Relaxed structures: LaAlTe2

A uniaxial stress strained LaAlTe2 along [001]. Positive strain is tensile. Indices refer to the conventional cell of the ordered crystal (Pm). The atoms and the rest of the lattice relaxed, so that the only stress is the imposed one.

LaAlTe2 (Pm), relaxed in HSE06 (our DFT code):
{"group": "Pm", "cell": {"a": 4.473, "b": 4.406, "c": 6.32, "beta": 110.37}, "sites": [["Al", "1b", 0.6903, 0.5, 0.6019], ["La", "1a", 0.0025, 0, 0.999], ["Te", "1a", 0.2851, 0, 0.5824], ["Te", "1b", 0.5793, 0.5, 0.1569]]}

LaAlTe2 (Pm), relaxed in LDA (GPAW):
{"group": "Pm", "cell": {"a": 4.337, "b": 4.364, "c": 6.2, "beta": 110.48}, "sites": [["Al", "1b", 0.7081, 0.5, 0.6048], ["La", "1a", 0.9987, 0, 0.002], ["Te", "1a", 0.2769, 0, 0.5816], ["Te", "1b", 0.5735, 0.5, 0.1518]]}

LaAlTe2 (Pm), relaxed in r2SCAN+SOC (our DFT code):
{"group": "Pm", "cell": {"a": 4.518, "b": 4.424, "c": 6.36, "beta": 110.42}, "sites": [["Al", "1b", 0.6855, 0.5, 0.6003], ["La", "1a", 0.0035, 0, 0.9989], ["Te", "1a", 0.2882, 0, 0.5835], ["Te", "1b", 0.58, 0.5, 0.1575]]}

LaAlTe2 (Pm), relaxed in SCAN0 (VASP):
{"group": "Pm", "cell": {"a": 4.499, "b": 4.382, "c": 6.328, "beta": 110.35}, "sites": [["Al", "1b", 0.6843, 0.5, 0.6006], ["La", "1a", 0.0033, 0, 0.9977], ["Te", "1a", 0.2881, 0, 0.5827], ["Te", "1b", 0.5816, 0.5, 0.1592]]}

LaAlTe2 (Pm), -1.2% uniaxial strain along [001], relaxed in HSE06 (our DFT code):
{"group": "Pm", "cell": {"a": 4.479, "b": 4.42, "c": 6.245, "beta": 110.12}, "sites": [["Al", "1b", 0.6897, 0.5, 0.6029], ["La", "1a", 0.0033, 0, 0.0004], ["Te", "1a", 0.2864, 0, 0.5823], ["Te", "1b", 0.5778, 0.5, 0.1547]]}

LaAlTe2 (Pm), -1.2% uniaxial strain along [001], relaxed in PBEsol (our DFT code):
{"group": "Pm", "cell": {"a": 4.375, "b": 4.413, "c": 6.177, "beta": 110.15}, "sites": [["Al", "1b", 0.708, 0.5, 0.6057], ["La", "1a", 0.9989, 0, 0.0029], ["Te", "1a", 0.2791, 0, 0.582], ["Te", "1b", 0.5712, 0.5, 0.1496]]}

LaAlTe2 (Pm), -1.2% uniaxial strain along [001], relaxed in r2SCAN (our DFT code):
{"group": "Pm", "cell": {"a": 4.525, "b": 4.438, "c": 6.283, "beta": 110.17}, "sites": [["Al", "1b", 0.6841, 0.5, 0.6012], ["La", "1a", 0.0046, 0, 0.0003], ["Te", "1a", 0.2894, 0, 0.5833], ["Te", "1b", 0.5791, 0.5, 0.1553]]}

LaAlTe2 (Pm), -1.2% uniaxial strain along [001], relaxed in r2SCAN+SOC (our DFT code):
{"group": "Pm", "cell": {"a": 4.524, "b": 4.439, "c": 6.283, "beta": 110.17}, "sites": [["Al", "1b", 0.6847, 0.5, 0.6014], ["La", "1a", 0.0044, 0, 0.0003], ["Te", "1a", 0.2893, 0, 0.5833], ["Te", "1b", 0.5788, 0.5, 0.1553]]}

LaAlTe2 (Pm), -1.2% uniaxial strain along [001], relaxed in SCAN0 (VASP):
{"group": "Pm", "cell": {"a": 4.507, "b": 4.397, "c": 6.248, "beta": 110.11}, "sites": [["Al", "1b", 0.6839, 0.5, 0.6015], ["La", "1a", 0.0039, 0, 0.9993], ["Te", "1a", 0.2894, 0, 0.5826], ["Te", "1b", 0.58, 0.5, 0.1568]]}

LaAlTe2 (Pm), -1.2% uniaxial strain along [001], relaxed in LDA (CP2K):
{"group": "Pm", "cell": {"a": 4.386, "b": 4.381, "c": 6.168, "beta": 110.17}, "sites": [["Al", "1b", 0.6995, 0.5, 0.6052], ["La", "1a", 0.001, 0, 0.0012], ["Te", "1a", 0.2815, 0, 0.5808], ["Te", "1b", 0.5752, 0.5, 0.153]]}

LaAlTe2 (Pm), -2.4% uniaxial strain along [001], relaxed in HSE06 (our DFT code):
{"group": "Pm", "cell": {"a": 4.484, "b": 4.435, "c": 6.169, "beta": 109.83}, "sites": [["Al", "1b", 0.6896, 0.5, 0.6039], ["La", "1a", 0.0036, 0, 0.0016], ["Te", "1a", 0.2882, 0, 0.5824], ["Te", "1b", 0.5758, 0.5, 0.1522]]}

LaAlTe2 (Pm), -2.4% uniaxial strain along [001], relaxed in PBEsol (our DFT code):
{"group": "Pm", "cell": {"a": 4.378, "b": 4.43, "c": 6.102, "beta": 109.8}, "sites": [["Al", "1b", 0.7085, 0.5, 0.6067], ["La", "1a", 0.9988, 0, 0.0041], ["Te", "1a", 0.2814, 0, 0.5823], ["Te", "1b", 0.5685, 0.5, 0.1471]]}

LaAlTe2 (Pm), -2.4% uniaxial strain along [001], relaxed in r2SCAN (our DFT code):
{"group": "Pm", "cell": {"a": 4.531, "b": 4.453, "c": 6.207, "beta": 109.88}, "sites": [["Al", "1b", 0.6836, 0.5, 0.6023], ["La", "1a", 0.0052, 0, 0.0016], ["Te", "1a", 0.2909, 0, 0.5833], ["Te", "1b", 0.5776, 0.5, 0.1531]]}

LaAlTe2 (Pm), -2.4% uniaxial strain along [001], relaxed in r2SCAN+SOC (our DFT code):
{"group": "Pm", "cell": {"a": 4.53, "b": 4.454, "c": 6.206, "beta": 109.88}, "sites": [["Al", "1b", 0.6842, 0.5, 0.6025], ["La", "1a", 0.005, 0, 0.0015], ["Te", "1a", 0.2908, 0, 0.5832], ["Te", "1b", 0.5773, 0.5, 0.153]]}

LaAlTe2 (Pm), -2.4% uniaxial strain along [001], relaxed in SCAN0 (VASP):
{"group": "Pm", "cell": {"a": 4.514, "b": 4.411, "c": 6.172, "beta": 109.84}, "sites": [["Al", "1b", 0.6832, 0.5, 0.6027], ["La", "1a", 0.0046, 0, 0.0005], ["Te", "1a", 0.291, 0, 0.5827], ["Te", "1b", 0.5785, 0.5, 0.1543]]}

LaAlTe2 (Pm), -2.4% uniaxial strain along [001], relaxed in LDA (CP2K):
{"group": "Pm", "cell": {"a": 4.391, "b": 4.396, "c": 6.093, "beta": 109.85}, "sites": [["Al", "1b", 0.6995, 0.5, 0.6062], ["La", "1a", 0.0011, 0, 0.0023], ["Te", "1a", 0.2836, 0, 0.5811], ["Te", "1b", 0.573, 0.5, 0.1506]]}

LaAlTe2 (Pm), -3.6% uniaxial strain along [001], relaxed in HSE06 (our DFT code):
{"group": "Pm", "cell": {"a": 4.489, "b": 4.452, "c": 6.093, "beta": 109.49}, "sites": [["Al", "1b", 0.6899, 0.5, 0.605], ["La", "1a", 0.0035, 0, 0.0027], ["Te", "1a", 0.2904, 0, 0.5827], ["Te", "1b", 0.5734, 0.5, 0.1498]]}

LaAlTe2 (Pm), -3.6% uniaxial strain along [001], relaxed in PBEsol (our DFT code):
{"group": "Pm", "cell": {"a": 4.378, "b": 4.449, "c": 6.027, "beta": 109.36}, "sites": [["Al", "1b", 0.7101, 0.5, 0.6078], ["La", "1a", 0.9979, 0, 0.0052], ["Te", "1a", 0.2843, 0, 0.5828], ["Te", "1b", 0.5649, 0.5, 0.1444]]}

LaAlTe2 (Pm), -3.6% uniaxial strain along [001], relaxed in r2SCAN (our DFT code):
{"group": "Pm", "cell": {"a": 4.536, "b": 4.47, "c": 6.13, "beta": 109.55}, "sites": [["Al", "1b", 0.6834, 0.5, 0.6035], ["La", "1a", 0.0053, 0, 0.0026], ["Te", "1a", 0.2929, 0, 0.5834], ["Te", "1b", 0.5756, 0.5, 0.1507]]}

LaAlTe2 (Pm), -3.6% uniaxial strain along [001], relaxed in LDA (GPAW):
{"group": "Pm", "cell": {"a": 4.345, "b": 4.416, "c": 5.976, "beta": 109.41}, "sites": [["Al", "1b", 0.7096, 0.5, 0.6079], ["La", "1a", 0.9983, 0, 0.0054], ["Te", "1a", 0.2843, 0, 0.5827], ["Te", "1b", 0.565, 0.5, 0.1442]]}

LaAlTe2 (Pm), -3.6% uniaxial strain along [001], relaxed in r2SCAN+SOC (our DFT code):
{"group": "Pm", "cell": {"a": 4.535, "b": 4.47, "c": 6.13, "beta": 109.55}, "sites": [["Al", "1b", 0.684, 0.5, 0.6036], ["La", "1a", 0.0051, 0, 0.0026], ["Te", "1a", 0.2927, 0, 0.5834], ["Te", "1b", 0.5754, 0.5, 0.1506]]}

LaAlTe2 (Pm), -3.6% uniaxial strain along [001], relaxed in SCAN0 (VASP):
{"group": "Pm", "cell": {"a": 4.52, "b": 4.426, "c": 6.096, "beta": 109.52}, "sites": [["Al", "1b", 0.683, 0.5, 0.6038], ["La", "1a", 0.0047, 0, 0.0016], ["Te", "1a", 0.293, 0, 0.5829], ["Te", "1b", 0.5766, 0.5, 0.1519]]}

LaAlTe2 (Pm), -3.6% uniaxial strain along [001], other dimensions held, relaxed in HSE06 (our DFT code):
{"group": "Pm", "cell": {"a": 4.454, "b": 4.406, "c": 6.093, "beta": 109.7}, "sites": [["Al", "1b", 0.6918, 0.5, 0.605], ["La", "1a", 0.0035, 0, 0.0026], ["Te", "1a", 0.287, 0, 0.5819], ["Te", "1b", 0.5749, 0.5, 0.1507]]}

LaAlTe2 (Pm), -3.6% uniaxial strain along [001], other dimensions held, relaxed in PBEsol (our DFT code):
{"group": "Pm", "cell": {"a": 4.352, "b": 4.397, "c": 6.027, "beta": 109.77}, "sites": [["Al", "1b", 0.7116, 0.5, 0.6077], ["La", "1a", 0.9982, 0, 0.0051], ["Te", "1a", 0.2806, 0, 0.582], ["Te", "1b", 0.5668, 0.5, 0.1454]]}

LaAlTe2 (Pm), -3.6% uniaxial strain along [001], other dimensions held, relaxed in r2SCAN (our DFT code):
{"group": "Pm", "cell": {"a": 4.499, "b": 4.424, "c": 6.131, "beta": 109.75}, "sites": [["Al", "1b", 0.6856, 0.5, 0.6034], ["La", "1a", 0.0052, 0, 0.0025], ["Te", "1a", 0.2895, 0, 0.5827], ["Te", "1b", 0.5769, 0.5, 0.1516]]}

LaAlTe2 (Pm), -3.6% uniaxial strain along [001], other dimensions held, relaxed in r2SCAN+SOC (our DFT code):
{"group": "Pm", "cell": {"a": 4.499, "b": 4.424, "c": 6.13, "beta": 109.74}, "sites": [["Al", "1b", 0.6862, 0.5, 0.6036], ["La", "1a", 0.005, 0, 0.0025], ["Te", "1a", 0.2894, 0, 0.5826], ["Te", "1b", 0.5767, 0.5, 0.1515]]}

LaAlTe2 (Pm), -3.6% uniaxial strain along [001], other dimensions held, relaxed in SCAN0 (VASP):
{"group": "Pm", "cell": {"a": 4.479, "b": 4.388, "c": 6.096, "beta": 109.69}, "sites": [["Al", "1b", 0.6854, 0.5, 0.6039], ["La", "1a", 0.0045, 0, 0.0015], ["Te", "1a", 0.2896, 0, 0.582], ["Te", "1b", 0.5777, 0.5, 0.1528]]}

LaAlTe2 (Pm), -3.6% uniaxial strain along [001], other dimensions held, relaxed in LDA (CP2K):
{"group": "Pm", "cell": {"a": 4.362, "b": 4.366, "c": 6.018, "beta": 109.76}, "sites": [["Al", "1b", 0.702, 0.5, 0.6072], ["La", "1a", 0.0007, 0, 0.0032], ["Te", "1a", 0.2828, 0, 0.5806], ["Te", "1b", 0.5717, 0.5, 0.1492]]}
